Relaxed structures: NbSn

In NbSn, every Sn atom was replaced by Al, Si or Sb. Each began in the structure of NbSn, and the atoms and the lattice relaxed within its symmetry.

NbSn (P213), relaxed in WC (GPAW):
{"group": "P2_13", "cell": {"a": 5.405}, "sites": [["Nb", "4a", 0.1097, 0.1097, 0.1097], ["Sn", "4a", 0.0965, 0.5965, 0.9035]]}

NbSn (P213), relaxed in rSCAN (VASP):
{"group": "P2_13", "cell": {"a": 5.442}, "sites": [["Nb", "4a", 0.1105, 0.1105, 0.1105], ["Sn", "4a", 0.0964, 0.5964, 0.9036]]}

NbSn (P213), relaxed in HSE06 (our DFT code):
{"group": "P2_13", "cell": {"a": 5.42}, "sites": [["Nb", "4a", 0.1107, 0.1107, 0.1107], ["Sn", "4a", 0.0968, 0.5968, 0.9032]]}

NbSn (P213), relaxed in HISS (our DFT code):
{"group": "P2_13", "cell": {"a": 5.403}, "sites": [["Nb", "4a", 0.1109, 0.1109, 0.1109], ["Sn", "4a", 0.0968, 0.5968, 0.9032]]}

NbSn (P213), relaxed in optB88-vdW (SIESTA):
{"group": "P2_13", "cell": {"a": 5.494}, "sites": [["Nb", "4a", 0.1099, 0.1099, 0.1099], ["Sn", "4a", 0.0961, 0.5961, 0.9039]]}

NbAl (P213), unstable to distortion according to a learned potential, relaxed in r2SCAN (our DFT code):
{"group": "P2_13", "cell": {"a": 5.173}, "sites": [["Al", "4a", 0.0958, 0.5958, 0.9042], ["Nb", "4a", 0.101, 0.101, 0.101]]}

NbAl (P213), unstable to distortion according to a learned potential, relaxed in PBEsol (our DFT code):
{"group": "P2_13", "cell": {"a": 5.142}, "sites": [["Al", "4a", 0.0961, 0.5961, 0.9039], ["Nb", "4a", 0.1011, 0.1011, 0.1011]]}

NbAl (P213), unstable to distortion according to a learned potential, relaxed in optPBE-vdW (VASP):
{"group": "P2_13", "cell": {"a": 5.199}, "sites": [["Al", "4a", 0.0959, 0.5959, 0.9041], ["Nb", "4a", 0.1017, 0.1017, 0.1017]]}

NbAl (P213), unstable to distortion according to a learned potential, relaxed in WC (GPAW):
{"group": "P2_13", "cell": {"a": 5.148}, "sites": [["Al", "4a", 0.0961, 0.5961, 0.9039], ["Nb", "4a", 0.1013, 0.1013, 0.1013]]}

NbAl (P213), unstable to distortion according to a learned potential, relaxed in rSCAN (VASP):
{"group": "P2_13", "cell": {"a": 5.166}, "sites": [["Al", "4a", 0.0957, 0.5957, 0.9043], ["Nb", "4a", 0.1012, 0.1012, 0.1012]]}

NbAl (P213), unstable to distortion according to a learned potential, relaxed in HSE06 (our DFT code):
{"group": "P2_13", "cell": {"a": 5.161}, "sites": [["Al", "4a", 0.0956, 0.5956, 0.9044], ["Nb", "4a", 0.1019, 0.1019, 0.1019]]}

NbAl (P213), unstable to distortion according to a learned potential, relaxed in HISS (our DFT code):
{"group": "P2_13", "cell": {"a": 5.153}, "sites": [["Al", "4a", 0.0953, 0.5953, 0.9047], ["Nb", "4a", 0.1019, 0.1019, 0.1019]]}

NbSi (P213), relaxed in optPBE-vdW (VASP):
{"group": "P2_13", "cell": {"a": 5.074}, "sites": [["Nb", "4a", 0.1104, 0.1104, 0.1104], ["Si", "4a", 0.0967, 0.5967, 0.9033]]}

NbSi (P213), relaxed in WC (GPAW):
{"group": "P2_13", "cell": {"a": 5.018}, "sites": [["Nb", "4a", 0.1099, 0.1099, 0.1099], ["Si", "4a", 0.0969, 0.5969, 0.9031]]}

NbSi (P213), relaxed in rSCAN (VASP):
{"group": "P2_13", "cell": {"a": 5.039}, "sites": [["Nb", "4a", 0.1106, 0.1106, 0.1106], ["Si", "4a", 0.0968, 0.5968, 0.9032]]}

NbSi (P213), relaxed in HISS (our DFT code):
{"group": "P2_13", "cell": {"a": 5.009}, "sites": [["Nb", "4a", 0.1109, 0.1109, 0.1109], ["Si", "4a", 0.0973, 0.5973, 0.9027]]}

NbSb (P213), relaxed in r2SCAN (our DFT code):
{"group": "P2_13", "cell": {"a": 5.438}, "sites": [["Nb", "4a", 0.1113, 0.1113, 0.1113], ["Sb", "4a", 0.0945, 0.5945, 0.9055]]}

NbSb (P213), relaxed in optPBE-vdW (VASP):
{"group": "P2_13", "cell": {"a": 5.479}, "sites": [["Nb", "4a", 0.1109, 0.1109, 0.1109], ["Sb", "4a", 0.0943, 0.5943, 0.9057]]}

NbSb (P213), relaxed in WC (GPAW):
{"group": "P2_13", "cell": {"a": 5.392}, "sites": [["Nb", "4a", 0.1103, 0.1103, 0.1103], ["Sb", "4a", 0.0946, 0.5946, 0.9054]]}

NbSb (P213), relaxed in rSCAN (VASP):
{"group": "P2_13", "cell": {"a": 5.431}, "sites": [["Nb", "4a", 0.1114, 0.1114, 0.1114], ["Sb", "4a", 0.0945, 0.5945, 0.9055]]}

NbSb (P213), relaxed in HISS (our DFT code):
{"group": "P2_13", "cell": {"a": 5.386}, "sites": [["Nb", "4a", 0.1119, 0.1119, 0.1119], ["Sb", "4a", 0.0949, 0.5949, 0.9051]]}

NbSb (P213), relaxed in optB88-vdW (SIESTA):
{"group": "P2_13", "cell": {"a": 5.499}, "sites": [["Nb", "4a", 0.1107, 0.1107, 0.1107], ["Sb", "4a", 0.0937, 0.5937, 0.9063]]}

NbAl (P213), held on the lattice of NbSn, relaxed in r2SCAN (our DFT code):
{"group": "P2_13", "cell": {"a": 5.446}, "sites": [["Al", "4a", 0.0954, 0.5954, 0.9046], ["Nb", "4a", 0.1048, 0.1048, 0.1048]]}

NbAl (P213), held on the lattice of NbSn, relaxed in PBEsol (our DFT code):
{"group": "P2_13", "cell": {"a": 5.404}, "sites": [["Al", "4a", 0.0958, 0.5958, 0.9042], ["Nb", "4a", 0.1044, 0.1044, 0.1044]]}

NbAl (P213), held on the lattice of NbSn, relaxed in optPBE-vdW (VASP):
{"group": "P2_13", "cell": {"a": 5.483}, "sites": [["Al", "4a", 0.0955, 0.5955, 0.9045], ["Nb", "4a", 0.1055, 0.1055, 0.1055]]}

NbAl (P213), held on the lattice of NbSn, relaxed in WC (GPAW):
{"group": "P2_13", "cell": {"a": 5.405}, "sites": [["Al", "4a", 0.0958, 0.5958, 0.9042], ["Nb", "4a", 0.1046, 0.1046, 0.1046]]}

NbAl (P213), held on the lattice of NbSn, relaxed in rSCAN (VASP):
{"group": "P2_13", "cell": {"a": 5.442}, "sites": [["Al", "4a", 0.0953, 0.5953, 0.9047], ["Nb", "4a", 0.1051, 0.1051, 0.1051]]}

NbAl (P213), held on the lattice of NbSn, relaxed in HSE06 (our DFT code):
{"group": "P2_13", "cell": {"a": 5.42}, "sites": [["Al", "4a", 0.0953, 0.5953, 0.9047], ["Nb", "4a", 0.1055, 0.1055, 0.1055]]}

NbAl (P213), held on the lattice of NbSn, relaxed in HISS (our DFT code):
{"group": "P2_13", "cell": {"a": 5.403}, "sites": [["Al", "4a", 0.0949, 0.5949, 0.9051], ["Nb", "4a", 0.1055, 0.1055, 0.1055]]}
